Relaxed structures: SiC

In SiC, one Si atom in 20 (site 3 of 5) was replaced by B, P or In. All runs used one cell of 40 atoms, in which the atoms and the lattice relaxed.

B substituting for Si (site 3 of 5) in SiC (R3m), 1 in 20, relaxed in PBE:
{"group": "R3m", "cell": {"a": 6.153, "c": 37.797}, "sites": [["B", "3a", 0, 0, 0.4491], ["C", "3a", 0, 0, 0.0001], ["C", "3a", 0, 0, 0.1336], ["C", "3a", 0, 0, 0.4037], ["C", "3a", 0, 0, 0.6004], ["C", "3a", 0, 0, 0.8654], ["C", "9b", 0.0004, 0.5002, 0.5998], ["C", "9b", 0.0017, 0.5009, 0.0007], ["C", "9b", 0.0189, 0.5094, 0.1322], ["C", "9b", 0.167, 0.334, 0.2], ["C", "9b", 0.1671, 0.3341, 0.7334], ["Si", "3a", 0, 0, 0.05], ["Si", "3a", 0, 0, 0.1834], ["Si", "3a", 0, 0, 0.6508], ["Si", "3a", 0, 0, 0.9159], ["Si", "9b", 0.0003, 0.5002, 0.45], ["Si", "9b", 0.0034, 0.5017, 0.1821], ["Si", "9b", 0.0046, 0.5023, 0.0511], ["Si", "9b", 0.1667, 0.3334, 0.9834], ["Si", "9b", 0.167, 0.334, 0.2499]]}

P substituting for Si (site 3 of 5) in SiC (R3m), 1 in 20, spin-polarized, relaxed in PBE:
{"group": "R3m", "cell": {"a": 6.183, "c": 37.855}, "sites": [["C", "3a", 0, 0, 0.0001], ["C", "3a", 0, 0, 0.1344], ["C", "3a", 0, 0, 0.3997], ["C", "3a", 0, 0, 0.5984], ["C", "3a", 0, 0, 0.8665], ["C", "9b", 0.0002, 0.5001, 0.1334], ["C", "9b", 0.001, 0.5005, 0.6001], ["C", "9b", 0.1668, 0.3336, 0.7336], ["C", "9b", 0.1676, 0.3351, 0.333], ["C", "9b", 0.1706, 0.3412, 0.2005], ["P", "3a", 0, 0, 0.5499], ["Si", "3a", 0, 0, 0.0836], ["Si", "3a", 0, 0, 0.3494], ["Si", "3a", 0, 0, 0.8163], ["Si", "3a", 0, 0, 0.9504], ["Si", "9b", 0.0004, 0.5002, 0.0832], ["Si", "9b", 0.0005, 0.5003, 0.35], ["Si", "9b", 0.003, 0.5015, 0.9499], ["Si", "9b", 0.0043, 0.5021, 0.5504], ["Si", "9b", 0.1677, 0.3355, 0.1496]]}

In substituting for Si (site 3 of 5) in SiC (R3m), 1 in 20, spin-polarized, relaxed in PBE:
{"group": "R3m", "cell": {"a": 6.23, "c": 38.408}, "sites": [["C", "3a", 0, 0, 0.1307], ["C", "3a", 0, 0, 0.401], ["C", "3a", 0, 0, 0.6068], ["C", "3a", 0, 0, 0.8666], ["C", "3a", 0, 0, 0.9999], ["C", "9b", 0.0008, 0.5004, 0.3998], ["C", "9b", 0.0044, 0.5022, 0.001], ["C", "9b", 0.0339, 0.517, 0.8637], ["C", "9b", 0.1672, 0.3344, 0.9335], ["C", "9b", 0.1673, 0.3346, 0.4664], ["In", "3a", 0, 0, 0.5515], ["Si", "3a", 0, 0, 0.082], ["Si", "3a", 0, 0, 0.3514], ["Si", "3a", 0, 0, 0.8166], ["Si", "3a", 0, 0, 0.9499], ["Si", "9b", 0.0004, 0.5002, 0.3501], ["Si", "9b", 0.0024, 0.5012, 0.9516], ["Si", "9b", 0.0049, 0.5025, 0.8152], ["Si", "9b", 0.1672, 0.3343, 0.4166], ["Si", "9b", 0.1672, 0.3345, 0.8833]]}
